Computed properties of Zr5Cu2Zn (I4/mmm)

This crystal was derived from Zr5Cu2Al (I4/mmm) by replacing Al by Zn.

Structure relaxed by r2SCAN in the program VASP. Relaxed separately: PBEsol (Quantum ESPRESSO) and the machine-learned potential PET-OMat-S.

Computing times, on virtual CPUs of a shared Intel Xeon server
Method | k-points | One run
r2SCAN (VASP) | 8×8×8 | not given
r2SCAN (GPAW) | 8×8×8 | 11 min on 8 CPUs
PBEsol (Quantum ESPRESSO) | 8×8×8 | not given
SCAN+rVV10 (VASP) | 8×8×8 | not given
PET-OMat-S | n/a | under 1 s on 1 CPU
One run is the wall time to compute the 8-atom cell from scratch, at fixed geometry with those k-points, plus any analysis of its bands, orbitals and charges, which differs between methods.

The density of states is a broadened average over interpolated bands, and can be 20% or more from the value at the Fermi level itself.

Formation energy (eV/atom): r2SCAN gives −0.101, PBEsol gives −0.128, PET-OMat-S gives −0.118
Volume per atom (Å³): r2SCAN gives 18.83, PBEsol gives 18.15, PET-OMat-S gives 19.01
Bulk modulus (GPa): PET-OMat-S gives 97
Density of states at E_F (states/eV per atom): r2SCAN gives 0.91, PBEsol gives 0.88

It has no band gap in r2SCAN, and the states at the Fermi level are mainly Zr d.

At 0 K, PET-OMat-S finds no imaginary vibration in a supercell of 32 atoms.

The crystal is tetragonal, I4/mmm (No. 139), with a = 4.304 Å, c = 16.265 Å. Its sites are Zn 2b (0, 0, 1/2); Cu 4e (0, 0, 0.2521); Zr 2a (0, 0, 0), 8g (0, 1/2, 0.1354).